Relaxed structures: ZrTi4N5

The amount of B in ZrTi4N5 was varied, by putting it in place of one N atom (site 1 of 3) in cells of 40 and 10 atoms. In each cell the atoms and the lattice relaxed.

ZrTi4N5 (R-3m), relaxed in PBEsol:
{"group": "R-3m", "cell": {"a": 3.024, "c": 37.077}, "sites": [["N", "3b", 0, 0, 0.5], ["N", "6c", 0, 0, 0.102], ["N", "6c", 0, 0, 0.2956], ["Ti", "6c", 0, 0, 0.199], ["Ti", "6c", 0, 0, 0.4028], ["Zr", "3a", 0, 0, 0]]}

B substituting for N (site 1 of 3) in ZrTi4N5 (R-3m), 5% B, relaxed in PBEsol:
{"group": "R-3m", "cell": {"a": 6.063, "c": 37.191}, "sites": [["B", "3a", 0, 0, 0], ["N", "6c", 0, 0, 0.2041], ["N", "6c", 0, 0, 0.399], ["N", "9e", 0, 0.5, 0], ["N", "18h", 0.0002, 0.5001, 0.7957], ["N", "18h", 0.0016, 0.5008, 0.3984], ["Ti", "6c", 0, 0, 0.0973], ["Ti", "6c", 0, 0, 0.3008], ["Ti", "18h", 0.0015, 0.5007, 0.9024], ["Ti", "18h", 0.0027, 0.5014, 0.3006], ["Zr", "3b", 0, 0, 0.5], ["Zr", "9d", 0, 0.5, 0.5]]}

B substituting for N (site 1 of 3) in ZrTi4N5 (R-3m), 5% B, relaxed in r2SCAN:
{"group": "R-3m", "cell": {"a": 6.105, "c": 37.458}, "sites": [["B", "3b", 0, 0, 0.5], ["N", "6c", 0, 0, 0.1009], ["N", "6c", 0, 0, 0.2959], ["N", "9d", 0, 0.5, 0.5], ["N", "18h", 0.0001, 0.5001, 0.2958], ["N", "18h", 0.0019, 0.501, 0.8985], ["Ti", "6c", 0, 0, 0.1993], ["Ti", "6c", 0, 0, 0.4026], ["Ti", "18h", 0.0009, 0.5004, 0.8007], ["Ti", "18h", 0.0014, 0.5007, 0.4024], ["Zr", "3a", 0, 0, 0], ["Zr", "9e", 0, 0.5, 0]]}

B substituting for N (site 1 of 3) in ZrTi4N5 (R-3m), 20% B, relaxed in PBEsol:
10
Lattice="1.5258 2.6428 0 -3.0517 0 0 0 -1.7619 12.5725" pbc="T T T"
Zr 0 0 0
N -1.526 0.881 1.396
Ti 0 1.762 2.555
N 0 0 3.748
Ti -1.526 0.881 4.977
B -1.526 -0.881 6.286
Ti 0 0 7.596
N -1.526 0.881 8.825
Ti -1.526 -0.881 10.017
N 0 0 11.176

B substituting for N (site 1 of 3) in ZrTi4N5 (R-3m), 20% B, relaxed in r2SCAN:
10
Lattice="1.5368 2.6619 0 -3.0737 0 0 0 -1.7746 12.6655" pbc="T T T"
Zr 0 0 0
N -1.537 0.887 1.404
Ti 0 1.775 2.574
N 0 0 3.765
Ti -1.537 0.887 5.03
B -1.537 -0.887 6.333
Ti 0 0 7.636
N -1.537 0.887 8.901
Ti -1.537 -0.887 10.091
N 0 0 11.262
